Relaxed structures: Re2RuPtSi2

Biaxial strain was applied to Re2RuPtSi2 in the (010) plane. Positive strain is tensile. Indices refer to the conventional cell of the ordered crystal (Pmn21). The atoms and the rest of the lattice relaxed, so that the only stress is the imposed one.

Re2RuPtSi2 (Pmn21), -0.8% biaxial strain in the (010) plane, relaxed in PBEsol (VASP):
{"group": "Pmn2_1", "cell": {"a": 3.91, "b": 5.916, "c": 7.033}, "sites": [["Pt", "2a", 0, 0.8983, 0.5665], ["Re", "2a", 0, 0.2857, 0.3247], ["Re", "2a", 0, 0.7681, 0.1735], ["Ru", "2a", 0, 0.39, 0.9334], ["Si", "2a", 0, 0.4956, 0.6171], ["Si", "2a", 0, 0.9934, 0.8849]]}

Re2RuPtSi2 (Pmn21), +0.8% biaxial strain in the (010) plane, relaxed in PBEsol (VASP):
{"group": "Pmn2_1", "cell": {"a": 3.973, "b": 5.79, "c": 7.146}, "sites": [["Pt", "2a", 0, 0.8985, 0.5682], ["Re", "2a", 0, 0.2842, 0.3194], ["Re", "2a", 0, 0.7681, 0.1792], ["Ru", "2a", 0, 0.3906, 0.9316], ["Si", "2a", 0, 0.4901, 0.6151], ["Si", "2a", 0, 0.9876, 0.8866]]}

Re2RuPtSi2 (Pmn21), +1.6% biaxial strain in the (010) plane, relaxed in PBEsol (VASP):
{"group": "Pmn2_1", "cell": {"a": 4.004, "b": 5.723, "c": 7.203}, "sites": [["Pt", "2a", 0, 0.8992, 0.5688], ["Re", "2a", 0, 0.2835, 0.3158], ["Re", "2a", 0, 0.7681, 0.183], ["Ru", "2a", 0, 0.3913, 0.931], ["Si", "2a", 0, 0.4868, 0.6137], ["Si", "2a", 0, 0.9841, 0.8877]]}

Re2RuPtSi2 (Pmn21), +1.6% biaxial strain in the (010) plane, other dimensions held, relaxed in PBEsol (VASP):
{"group": "Pmn2_1", "cell": {"a": 4.004, "b": 5.855, "c": 7.203}, "sites": [["Pt", "2a", 0, 0.8979, 0.5688], ["Re", "2a", 0, 0.285, 0.3208], ["Re", "2a", 0, 0.7669, 0.1776], ["Ru", "2a", 0, 0.3895, 0.9309], ["Si", "2a", 0, 0.4909, 0.615], ["Si", "2a", 0, 0.9881, 0.8869]]}
